Crystal record: OsTeSe (P2/m)

OsTeSe was built from FeTeSe (P2/m) by replacing Fe by Os.

VASP relaxed the cell in r2SCAN, with PBE PAW potentials (Se, Te, Os), a 450 eV cutoff, Gaussian smearing of 0.1 eV. That geometry also served for RPA@r2SCAN (VASP). A copy was also relaxed with PBEsol (GPAW) and the machine-learned potential PET-OMat-S.

Computing times, on virtual CPUs of a shared Intel Xeon server
Method | k-points | One run
r2SCAN (VASP) | 7×9×6 | not given
r2SCAN (GPAW) | 7×9×6 | 4.8 min on 8 CPUs
PBEsol (GPAW) | 7×9×6 | 2.7 min on 4 CPUs
SCAN+rVV10 (VASP) | 7×9×6 | not given
LAK (VASP) | 7×9×6 | not given
HSE06 (VASP) | 6×8×6 | not given
RPA@r2SCAN (VASP) | n/a | not given
PET-OMat-S | n/a | under 1 s on 1 CPU
One run is the wall time to compute the 6-atom cell from scratch, at fixed geometry with those k-points, plus any analysis of its bands, orbitals and charges, which differs between methods. HSE06 (VASP) takes its exact exchange from every second k-point along each axis. The RPA's time for a cell covers about twenty starts of its program, on the primitive cell and several k-meshes, which count as one run.

The RPA's numerical error is about 5 meV per atom in a crystal with a clear gap and 15 in one without, or at times three times that, so it doesn't resolve smaller differences.

The crystal is monoclinic (P2/m). Its primitive cell in fractional coordinates:
a, b, c = 5.157, 3.953, 6.235 Å; α, β, γ = 90°, 93.31°, 90°
Os 0 0 0
Os 0.5 0.5 0.5
Se 0.2732 0.5 0.1336
Se 0.7268 0.5 0.8664
Te 0.2249 0 0.6375
Te 0.7751 0 0.3625

Formation energy (eV/atom): r2SCAN gives −0.145, PBEsol gives −0.104, RPA@r2SCAN gives −0.118, PET-OMat-S gives −0.071
Volume per atom (Å³): r2SCAN gives 21.15, PBEsol gives 20.58, PET-OMat-S gives 21.50
Bulk modulus (GPa): PET-OMat-S gives 126

It has no band gap in r2SCAN.

At 0 K, PET-OMat-S finds no imaginary vibration in a supercell of 48 atoms.